Computed properties of WCoAl10 (R-3)

WCoAl10 was derived from MoCoAl10 (R-3; itself made from MoAl5 by substitution) by replacing Mo by W.

How was it computed?
We optimised the atoms and lattice with plane-wave PBEsol in GPAW, keeping the symmetry. For comparison we relaxed it with the machine-learned potential PET-OMat-S.

Computing times, on virtual CPUs of a shared server
Method | k-points | One run
PBEsol (GPAW) | 7×7×7 | 5 min on 8 CPUs
LAK (VASP) | 7×7×7 | not given
PET-OMat-S | n/a | 1 s on 1 CPU
One run is the wall time to compute the 12-atom cell from scratch, at fixed geometry with those k-points, plus any analysis of its bands, orbitals and charges, which differs between methods.

The density of states is a broadened average over interpolated bands, and can be 20% or more from the value at the Fermi level itself. The orbitals' densities at the program's own Fermi level add up to more than the PBEsol density of states. Two such values in three are over 10% too low, and some by half. The properties listed below are for a state with no moment on Co.

What does the calculation predict?
Method | Formation energy (eV/atom) | Volume per atom (Å³) | Bulk modulus (GPa) | Density of states within 0.4 eV of E_F (states/eV per atom)
PBEsol | −0.087 | 14.85 | n/a | 0.47
PET-OMat-S | −0.115 | 15.14 | 115 | n/a

It has no band gap in PBEsol. The force field EAM disagrees on the volume per atom, giving 16.32 Å³.

What is known of its stability?
At 0 K, PET-OMat-S finds no imaginary vibration in a supercell of 48 atoms.

Where are the atoms?
Trigonal, R-3 (No. 148, hexagonal axes), with a = 4.875 Å, c = 25.983 Å
Al 6c (0, 0, 0.3306), 18f (0.0156, 0.3291, 0.0818), 6c (0, 0, 0.1672)
Co 3a (0, 0, 0)
W 3b (0, 0, 1/2)